Relaxed structures: Nb3Ru5B2

In Nb3Ru5B2, one B atom in 8 was replaced by P or Cl. All runs used one cell of 40 atoms, in which the atoms and the lattice relaxed.

Nb3Ru5B2 (P4/mbm), relaxed in r2SCAN:
{"group": "P4/mbm", "cell": {"a": 9.409, "c": 2.998}, "sites": [["B", "4g", 0.1213, 0.3787, 0], ["Nb", "2a", 0, 0, 0], ["Nb", "4g", 0.1762, 0.6762, 0], ["Ru", "2c", 0, 0.5, 0.5], ["Ru", "8j", 0.0712, 0.2184, 0.5]]}

Nb3Ru5B2 (P4/mbm), relaxed in PBEsol:
{"group": "P4/mbm", "cell": {"a": 9.359, "c": 2.983}, "sites": [["B", "4g", 0.1215, 0.3785, 0], ["Nb", "2a", 0, 0, 0], ["Nb", "4g", 0.1763, 0.6763, 0], ["Ru", "2c", 0, 0.5, 0.5], ["Ru", "8j", 0.0708, 0.2185, 0.5]]}

Nb3Ru5B2 (P4/mbm), relaxed in r2SCAN+D3(BJ):
{"group": "P4/mbm", "cell": {"a": 9.37, "c": 2.988}, "sites": [["B", "4g", 0.1214, 0.3786, 0], ["Nb", "2a", 0, 0, 0], ["Nb", "4g", 0.1761, 0.6761, 0], ["Ru", "2c", 0, 0.5, 0.5], ["Ru", "8j", 0.0711, 0.2183, 0.5]]}

Nb3Ru5B2 (P4/mbm), relaxed in HSE06:
{"group": "P4/mbm", "cell": {"a": 9.363, "c": 2.98}, "sites": [["B", "4g", 0.1212, 0.3788, 0], ["Nb", "2a", 0, 0, 0], ["Nb", "4g", 0.1762, 0.6762, 0], ["Ru", "2c", 0, 0.5, 0.5], ["Ru", "8j", 0.0713, 0.218, 0.5]]}

Nb3Ru5B2 (P4/mbm), relaxed in HSE12s:
{"group": "P4/mbm", "cell": {"a": 9.34, "c": 2.974}, "sites": [["B", "4g", 0.1212, 0.3788, 0], ["Nb", "2a", 0, 0, 0], ["Nb", "4g", 0.1761, 0.6761, 0], ["Ru", "2c", 0, 0.5, 0.5], ["Ru", "8j", 0.0713, 0.2179, 0.5]]}

P substituting for B in Nb3Ru5B2 (P4/mbm), 1 in 8, relaxed in r2SCAN:
{"group": "Amm2", "cell": {"a": 5.984, "b": 13.425, "c": 13.406}, "sites": [["B", "2a", 0, 0, 0.1245], ["B", "2b", 0.5, 0, 0.1265], ["B", "2b", 0.5, 0, 0.8795], ["B", "4d", 0, 0.1209, 0.4997], ["B", "4e", 0.5, 0.1208, 0.4999], ["Nb", "2a", 0, 0, 0.3237], ["Nb", "2a", 0, 0, 0.6714], ["Nb", "2b", 0.5, 0, 0.3237], ["Nb", "2b", 0.5, 0, 0.6742], ["Nb", "4d", 0, 0.1798, 0.0026], ["Nb", "4d", 0, 0.2487, 0.2496], ["Nb", "4e", 0.5, 0.1787, 0.0006], ["Nb", "4e", 0.5, 0.2466, 0.2485], ["P", "2a", 0, 0, 0.8787], ["Ru", "4c", 0.2502, 0, 0.4989], ["Ru", "4c", 0.2569, 0, 0.0023], ["Ru", "8f", 0.2493, 0.1043, 0.1758], ["Ru", "8f", 0.2498, 0.176, 0.3956], ["Ru", "8f", 0.2501, 0.1751, 0.6049], ["Ru", "8f", 0.2586, 0.107, 0.8222]]}

P substituting for B in Nb3Ru5B2 (P4/mbm), 1 in 8, relaxed in PBEsol:
{"group": "Amm2", "cell": {"a": 5.956, "b": 13.354, "c": 13.33}, "sites": [["B", "2a", 0, 0, 0.1242], ["B", "2b", 0.5, 0, 0.1268], ["B", "2b", 0.5, 0, 0.8792], ["B", "4d", 0, 0.121, 0.4998], ["B", "4e", 0.5, 0.1209, 0.5], ["Nb", "2a", 0, 0, 0.3236], ["Nb", "2a", 0, 0, 0.6718], ["Nb", "2b", 0.5, 0, 0.3237], ["Nb", "2b", 0.5, 0, 0.6741], ["Nb", "4d", 0, 0.1795, 0.0023], ["Nb", "4d", 0, 0.2487, 0.2496], ["Nb", "4e", 0.5, 0.1789, 0.0007], ["Nb", "4e", 0.5, 0.2463, 0.2484], ["P", "2a", 0, 0, 0.8785], ["Ru", "4c", 0.2501, 0, 0.4989], ["Ru", "4c", 0.2576, 0, 0.0024], ["Ru", "8f", 0.2492, 0.1044, 0.1756], ["Ru", "8f", 0.2498, 0.1759, 0.3955], ["Ru", "8f", 0.2501, 0.1749, 0.6051], ["Ru", "8f", 0.2594, 0.1073, 0.8222]]}

P substituting for B in Nb3Ru5B2 (P4/mbm), 1 in 8, relaxed in r2SCAN+D3(BJ):
{"group": "Amm2", "cell": {"a": 5.963, "b": 13.368, "c": 13.348}, "sites": [["B", "2a", 0, 0, 0.1245], ["B", "2b", 0.5, 0, 0.1265], ["B", "2b", 0.5, 0, 0.8794], ["B", "4d", 0, 0.1209, 0.4997], ["B", "4e", 0.5, 0.1208, 0.4999], ["Nb", "2a", 0, 0, 0.3237], ["Nb", "2a", 0, 0, 0.6715], ["Nb", "2b", 0.5, 0, 0.3237], ["Nb", "2b", 0.5, 0, 0.6741], ["Nb", "4d", 0, 0.1796, 0.0025], ["Nb", "4d", 0, 0.2488, 0.2496], ["Nb", "4e", 0.5, 0.1786, 0.0006], ["Nb", "4e", 0.5, 0.2466, 0.2485], ["P", "2a", 0, 0, 0.8786], ["Ru", "4c", 0.2502, 0, 0.4989], ["Ru", "4c", 0.257, 0, 0.0023], ["Ru", "8f", 0.2493, 0.1045, 0.1758], ["Ru", "8f", 0.2498, 0.1761, 0.3954], ["Ru", "8f", 0.2501, 0.1751, 0.605], ["Ru", "8f", 0.2587, 0.1071, 0.8222]]}

P substituting for B in Nb3Ru5B2 (P4/mbm), 1 in 8, relaxed in HSE06:
{"group": "Amm2", "cell": {"a": 5.956, "b": 13.343, "c": 13.329}, "sites": [["B", "2a", 0, 0, 0.1247], ["B", "2b", 0.5, 0, 0.1262], ["B", "2b", 0.5, 0, 0.8797], ["B", "4d", 0, 0.1208, 0.4995], ["B", "4e", 0.5, 0.1207, 0.4999], ["Nb", "2a", 0, 0, 0.3241], ["Nb", "2a", 0, 0, 0.6711], ["Nb", "2b", 0.5, 0, 0.324], ["Nb", "2b", 0.5, 0, 0.6739], ["Nb", "4d", 0, 0.1797, 0.0026], ["Nb", "4d", 0, 0.2487, 0.2496], ["Nb", "4e", 0.5, 0.1783, 0.0006], ["Nb", "4e", 0.5, 0.2468, 0.2485], ["P", "2a", 0, 0, 0.8787], ["Ru", "4c", 0.2502, 0, 0.4988], ["Ru", "4c", 0.2562, 0, 0.0023], ["Ru", "8f", 0.2493, 0.1049, 0.1764], ["Ru", "8f", 0.2499, 0.1764, 0.3948], ["Ru", "8f", 0.2501, 0.1756, 0.6052], ["Ru", "8f", 0.2578, 0.1074, 0.8222]]}

Cl substituting for B in Nb3Ru5B2 (P4/mbm), 1 in 8, relaxed in r2SCAN:
{"group": "Amm2", "cell": {"a": 6.102, "b": 13.286, "c": 13.383}, "sites": [["B", "2a", 0, 0, 0.1178], ["B", "2b", 0.5, 0, 0.1213], ["B", "2b", 0.5, 0, 0.8892], ["B", "4d", 0, 0.1217, 0.4993], ["B", "4e", 0.5, 0.1218, 0.5008], ["Cl", "2a", 0, 0, 0.8401], ["Nb", "2a", 0, 0, 0.3238], ["Nb", "2a", 0, 0, 0.6648], ["Nb", "2b", 0.5, 0, 0.3225], ["Nb", "2b", 0.5, 0, 0.6705], ["Nb", "4d", 0, 0.1774, 0.0058], ["Nb", "4d", 0, 0.2491, 0.7528], ["Nb", "4e", 0.5, 0.1789, 0.0018], ["Nb", "4e", 0.5, 0.2464, 0.2493], ["Ru", "4c", 0.2514, 0, 0.4969], ["Ru", "4c", 0.26, 0, 0.0052], ["Ru", "8f", 0.2457, 0.105, 0.1787], ["Ru", "8f", 0.2485, 0.1752, 0.6055], ["Ru", "8f", 0.2494, 0.1769, 0.3961], ["Ru", "8f", 0.2797, 0.1079, 0.8263]]}

Cl substituting for B in Nb3Ru5B2 (P4/mbm), 1 in 8, relaxed in PBEsol:
{"group": "Amm2", "cell": {"a": 6.062, "b": 13.228, "c": 13.285}, "sites": [["B", "2a", 0, 0, 0.1187], ["B", "2b", 0.5, 0, 0.121], ["B", "2b", 0.5, 0, 0.888], ["B", "4d", 0, 0.1214, 0.4997], ["B", "4e", 0.5, 0.1218, 0.5008], ["Cl", "2a", 0, 0, 0.8474], ["Nb", "2a", 0, 0, 0.3239], ["Nb", "2a", 0, 0, 0.669], ["Nb", "2b", 0.5, 0, 0.323], ["Nb", "2b", 0.5, 0, 0.6709], ["Nb", "4d", 0, 0.1784, 0.005], ["Nb", "4d", 0, 0.249, 0.7524], ["Nb", "4e", 0.5, 0.1787, 0.002], ["Nb", "4e", 0.5, 0.2456, 0.2491], ["Ru", "4c", 0.2505, 0, 0.4974], ["Ru", "4c", 0.2577, 0, 0.0041], ["Ru", "8f", 0.2459, 0.1048, 0.1777], ["Ru", "8f", 0.2488, 0.175, 0.6058], ["Ru", "8f", 0.2494, 0.1767, 0.3958], ["Ru", "8f", 0.2783, 0.1077, 0.8249]]}

Cl substituting for B in Nb3Ru5B2 (P4/mbm), 1 in 8, relaxed in r2SCAN+D3(BJ):
{"group": "Amm2", "cell": {"a": 6.077, "b": 13.237, "c": 13.317}, "sites": [["B", "2a", 0, 0, 0.1179], ["B", "2b", 0.5, 0, 0.1212], ["B", "2b", 0.5, 0, 0.8887], ["B", "4d", 0, 0.1217, 0.4994], ["B", "4e", 0.5, 0.1218, 0.5008], ["Cl", "2a", 0, 0, 0.8426], ["Nb", "2a", 0, 0, 0.3239], ["Nb", "2a", 0, 0, 0.6664], ["Nb", "2b", 0.5, 0, 0.3228], ["Nb", "2b", 0.5, 0, 0.6706], ["Nb", "4d", 0, 0.1776, 0.0056], ["Nb", "4d", 0, 0.249, 0.7527], ["Nb", "4e", 0.5, 0.1788, 0.0019], ["Nb", "4e", 0.5, 0.2461, 0.2492], ["Ru", "4c", 0.2509, 0, 0.4971], ["Ru", "4c", 0.2593, 0, 0.0047], ["Ru", "8f", 0.2458, 0.105, 0.1784], ["Ru", "8f", 0.2486, 0.1752, 0.6057], ["Ru", "8f", 0.2494, 0.1769, 0.396], ["Ru", "8f", 0.2792, 0.108, 0.8257]]}

Cl substituting for B in Nb3Ru5B2 (P4/mbm), 1 in 8, relaxed in HSE06:
{"group": "Amm2", "cell": {"a": 6.062, "b": 13.215, "c": 13.331}, "sites": [["B", "2a", 0, 0, 0.1179], ["B", "2b", 0.5, 0, 0.1216], ["B", "2b", 0.5, 0, 0.8901], ["B", "4d", 0, 0.122, 0.499], ["B", "4e", 0.5, 0.1217, 0.5006], ["Cl", "2a", 0, 0, 0.8362], ["Nb", "2a", 0, 0, 0.3238], ["Nb", "2a", 0, 0, 0.663], ["Nb", "2b", 0.5, 0, 0.3224], ["Nb", "2b", 0.5, 0, 0.6706], ["Nb", "4d", 0, 0.1767, 0.0058], ["Nb", "4d", 0, 0.2492, 0.7527], ["Nb", "4e", 0.5, 0.1786, 0.0015], ["Nb", "4e", 0.5, 0.2473, 0.2496], ["Ru", "4c", 0.2515, 0, 0.4966], ["Ru", "4c", 0.2599, 0, 0.0055], ["Ru", "8f", 0.2459, 0.1054, 0.1793], ["Ru", "8f", 0.2488, 0.1753, 0.6058], ["Ru", "8f", 0.2494, 0.1774, 0.396], ["Ru", "8f", 0.2793, 0.1073, 0.8268]]}

Cl substituting for B in Nb3Ru5B2 (P4/mbm), 1 in 8, relaxed in HSE12s:
{"group": "Amm2", "cell": {"a": 6.049, "b": 13.179, "c": 13.307}, "sites": [["B", "2a", 0, 0, 0.1178], ["B", "2b", 0.5, 0, 0.1216], ["B", "2b", 0.5, 0, 0.8904], ["B", "4d", 0, 0.1221, 0.4988], ["B", "4e", 0.5, 0.1217, 0.5005], ["Cl", "2a", 0, 0, 0.8342], ["Nb", "2a", 0, 0, 0.3237], ["Nb", "2a", 0, 0, 0.6614], ["Nb", "2b", 0.5, 0, 0.3222], ["Nb", "2b", 0.5, 0, 0.6705], ["Nb", "4d", 0, 0.1764, 0.0062], ["Nb", "4d", 0, 0.2491, 0.7528], ["Nb", "4e", 0.5, 0.1784, 0.0013], ["Nb", "4e", 0.5, 0.2477, 0.2498], ["Ru", "4c", 0.2518, 0, 0.4964], ["Ru", "4c", 0.2601, 0, 0.0058], ["Ru", "8f", 0.2459, 0.1056, 0.1796], ["Ru", "8f", 0.2488, 0.1753, 0.6059], ["Ru", "8f", 0.2494, 0.1776, 0.396], ["Ru", "8f", 0.2795, 0.1073, 0.8272]]}
